Relaxed structures: PbSnSTe

In PbSnSTe, every Pb atom was replaced by Ge, Cd or Hg. Each began in the structure of PbSnSTe, and the atoms and the lattice relaxed within its symmetry.

PbSnSTe (P21/m), relaxed in PBEsol (GPAW):
{"group": "P2_1/m", "cell": {"a": 7.415, "b": 4.303, "c": 7.473, "beta": 109.56}, "sites": [["Pb", "2e", 0.2738, 0.25, 0.5092], ["S", "2e", 0.4963, 0.25, 0.2323], ["Sn", "2e", 0.2802, 0.75, 0.0077], ["Te", "2e", 0.0017, 0.25, 0.7546]]}

PbSnSTe (P21/m), relaxed in r2SCAN (VASP):
{"group": "P2_1/m", "cell": {"a": 7.536, "b": 4.37, "c": 7.671, "beta": 109.77}, "sites": [["Pb", "2e", 0.2647, 0.25, 0.5095], ["S", "2e", 0.4978, 0.25, 0.2189], ["Sn", "2e", 0.2866, 0.75, 0.0056], ["Te", "2e", 0.0009, 0.25, 0.7487]]}

PbSnSTe (P21/m), relaxed in WC (SIESTA):
{"group": "P2_1/m", "cell": {"a": 7.468, "b": 4.335, "c": 7.515, "beta": 109.56}, "sites": [["Pb", "2e", 0.2755, 0.25, 0.5095], ["S", "2e", 0.4965, 0.25, 0.2368], ["Sn", "2e", 0.2779, 0.75, 0.0076], ["Te", "2e", 0.0018, 0.25, 0.7556]]}

GeSnSTe (P21/m), unstable to distortion according to a learned potential, relaxed in WC (SIESTA):
{"group": "P2_1/m", "cell": {"a": 7.069, "b": 4.146, "c": 7.32, "beta": 109.67}, "sites": [["Ge", "2e", 0.2857, 0.25, 0.5027], ["S", "2e", 0.4933, 0.75, 0.7152], ["Sn", "2e", 0.2747, 0.75, 0.0139], ["Te", "2e", 0.0034, 0.75, 0.262]]}

CdSnSTe (P21/m), relaxed in r2SCAN (VASP):
{"group": "P2_1/m", "cell": {"a": 7.242, "b": 4.224, "c": 7.342, "beta": 109.27}, "sites": [["Cd", "2e", 0.2947, 0.25, 0.5187], ["S", "2e", 0.4944, 0.75, 0.7215], ["Sn", "2e", 0.2623, 0.75, 0.007], ["Te", "2e", 0.0001, 0.25, 0.7388]]}

CdSnSTe (P21/m), relaxed in WC (SIESTA):
{"group": "P2_1/m", "cell": {"a": 7.168, "b": 4.18, "c": 7.214, "beta": 109.84}, "sites": [["Cd", "2e", 0.2876, 0.25, 0.5126], ["S", "2e", 0.4912, 0.75, 0.7211], ["Sn", "2e", 0.2699, 0.75, 0.0115], ["Te", "2e", 0.0021, 0.75, 0.2656]]}

HgSnSTe (P21/m), unstable to distortion according to a learned potential, relaxed in r2SCAN (VASP) (doubtful: the result may have an error that comes from the set-up or the analysis):
{"group": "P2_1/m", "cell": {"a": 7.055, "b": 4.186, "c": 8.013, "beta": 112.44}, "sites": [["Hg", "2e", 0.315, 0.75, 0.5626], ["S", "2e", 0.3214, 0.25, 0.8137], ["Sn", "2e", 0.2723, 0.75, 0.0204], ["Te", "2e", 0.2021, 0.25, 0.2798]]}

CdSnSTe (P21/m), held on the lattice of PbSnSTe, relaxed in PBEsol (GPAW):
{"group": "P2_1/m", "cell": {"a": 7.41, "b": 4.301, "c": 7.475, "beta": 109.6}, "sites": [["Cd", "2e", 0.3115, 0.25, 0.5289], ["S", "2e", 0.493, 0.75, 0.7158], ["Sn", "2e", 0.2494, 0.75, 0.0022], ["Te", "2e", 0.0018, 0.25, 0.7377]]}

CdSnSTe (P21/m), held on the lattice of PbSnSTe, relaxed in r2SCAN (VASP):
{"group": "P2_1/m", "cell": {"a": 7.536, "b": 4.37, "c": 7.68, "beta": 109.88}, "sites": [["Cd", "2e", 0.327, 0.25, 0.5364], ["S", "2e", 0.4892, 0.75, 0.7087], ["Sn", "2e", 0.2393, 0.75, 0.9967], ["Te", "2e", 0.004, 0.25, 0.7454]]}

CdSnSTe (P21/m), held on the lattice of PbSnSTe, relaxed in WC (SIESTA):
{"group": "P2_1/m", "cell": {"a": 7.466, "b": 4.332, "c": 7.512, "beta": 109.53}, "sites": [["Cd", "2e", 0.3095, 0.25, 0.5266], ["S", "2e", 0.4916, 0.75, 0.7146], ["Sn", "2e", 0.2524, 0.75, 0.0016], ["Te", "2e", 0.0004, 0.25, 0.7346]]}
